Computed properties of TaNb3PN3 (Pm)

TaNb3PN3 was built from TaNb3N4 (Pmm2; itself made from NbN by substitution) by replacing 25% of the N by P in an ordered pattern.

Method
Structure relaxed by r2SCAN in our DFT code. Relaxed separately: the machine-learned potential PET-OMat-S.

Computing times, on virtual CPUs of a shared Intel Xeon (Granite Rapids) server
Method | k-points | One run
r2SCAN (our DFT code) | 13×7×8 | 3.8 min on 2 CPUs
r2SCAN (VASP) | 13×7×8 | not given
revTPSS (VASP) | 13×7×8 | not given
PET-OMat-S | n/a | under 1 s on 1 CPU
One run is the wall time to compute the 8-atom cell from scratch, at fixed geometry with those k-points, plus any analysis of its bands, orbitals and charges, which differs between methods.

The formation energy's elemental references include orthorhombic P. The density of states is a broadened average over interpolated bands, and can be 20% or more from the value at the Fermi level itself.

Properties
Formation energy (eV/atom): r2SCAN gives −1.050, PET-OMat-S gives −0.901
Volume per atom (Å³): r2SCAN gives 12.11, PET-OMat-S gives 12.34
Bulk modulus (GPa): PET-OMat-S gives 264
Density of states within 0.4 eV of E_F (states/eV per atom): r2SCAN gives 0.12

It has no band gap in r2SCAN, and the states at the Fermi level are mainly Nb d and Ta d.

Stability
At 0 K, PET-OMat-S finds no imaginary vibration in a supercell of 32 atoms. Its r2SCAN energy of mixing from TaNb3N4 and TaNb3P4 in the Pmm2 structure is +222 meV/atom.

Structure
The crystal is monoclinic (Pm). Its primitive cell in POSCAR format:
TaNb3PN3
1.0
3.0514 0 0
0 5.9917 -0.003
0 -0.0027 5.2993
P N Nb Ta
1 3 3 1
Direct
0.5 0.7491 0.1687
0.5 0.2494 0.1583
0 0.7546 0.6674
0 0.2474 0.6774
0 0.4835 0.3449
0 0.0157 0.3431
0.5 0.4947 0.82
0.5 0.0055 0.8202